Relaxed structures: CuCl

Films of CuCl with (110) faces were cut to different thicknesses. Each has the bulk's composition, and bare surfaces. The in-plane lattice was held at the bulk's, and all atoms relaxed.

The (110) surface of CuCl (F-43m), 3.8 Å film, relaxed in PBE (GPAW):
4
Lattice="5.4407 0 0 0 3.8472 0 0 0 14.9166" pbc="T T F"
Cl 3.879 0 6.372
Cu 2.922 1.924 7.144
Cu 0.201 0 7.772
Cl 1.159 1.924 8.545

The (110) surface of CuCl (F-43m), 5.7 Å film, relaxed in PBE (GPAW):
6
Lattice="5.4407 0 0 0 3.8472 0 0 0 16.8332" pbc="T T F"
Cl 4.1 0 6.238
Cu 3.157 1.924 7.142
Cu 4.644 0 8.417
Cl 1.246 1.924 8.417
Cu 3.157 1.924 9.692
Cl 4.1 0 10.595

The (110) surface of CuCl (F-43m), 7.7 Å film, relaxed in PBE (GPAW):
8
Lattice="5.4407 0 0 0 3.8472 0 0 0 18.7498" pbc="T T F"
Cl 4.199 0 6.164
Cu 3.304 1.924 7.114
Cu 4.724 0 8.314
Cl 1.375 1.924 8.319
Cl 4.095 0 10.431
Cu 2.003 1.924 10.436
Cu 0.584 0 11.635
Cl 1.479 1.924 12.586

The (110) surface of CuCl (F-43m), 9.6 Å film, relaxed in PBE (GPAW):
10
Lattice="5.4407 0 0 0 3.8472 0 0 0 20.6664" pbc="T T F"
Cl 3.998 0 6.281
Cu 3.25 1.924 7.279
Cu 5.117 0 8.239
Cl 1.258 1.924 8.439
Cl 4.066 0 10.333
Cu 2.693 1.924 10.333
Cl 1.258 1.924 12.228
Cu 5.117 0 12.427
Cu 3.25 1.924 13.387
Cl 3.998 0 14.386
